Relaxed structures: KRbFBr

Hydrostatic pressure was applied to KRbFBr. The atoms and the lattice relaxed at each pressure.

KRbFBr (Pmmm), unstable to distortion according to a learned potential, relaxed in PBEsol (GPAW):
{"group": "Pmmm", "cell": {"a": 3.796, "b": 4.93, "c": 5.674}, "sites": [["Br", "1f", 0.5, 0.5, 0], ["F", "1d", 0.5, 0, 0.5], ["K", "1a", 0, 0, 0], ["Rb", "1g", 0, 0.5, 0.5]]}

KRbFBr (Pmmm), at 1 GPa, relaxed in PBEsol (GPAW):
{"group": "Pmmm", "cell": {"a": 3.744, "b": 4.9, "c": 5.531}, "sites": [["Br", "1f", 0.5, 0.5, 0], ["F", "1d", 0.5, 0, 0.5], ["K", "1a", 0, 0, 0], ["Rb", "1g", 0, 0.5, 0.5]]}

KRbFBr (Pmmm), at 2 GPa, relaxed in PBEsol (GPAW):
{"group": "Pmmm", "cell": {"a": 3.704, "b": 4.864, "c": 5.431}, "sites": [["Br", "1f", 0.5, 0.5, 0], ["F", "1d", 0.5, 0, 0.5], ["K", "1a", 0, 0, 0], ["Rb", "1g", 0, 0.5, 0.5]]}

KRbFBr (Pmmm), at 3 GPa, relaxed in PBEsol (GPAW):
{"group": "Pmmm", "cell": {"a": 3.67, "b": 4.828, "c": 5.354}, "sites": [["Br", "1f", 0.5, 0.5, 0], ["F", "1d", 0.5, 0, 0.5], ["K", "1a", 0, 0, 0], ["Rb", "1g", 0, 0.5, 0.5]]}
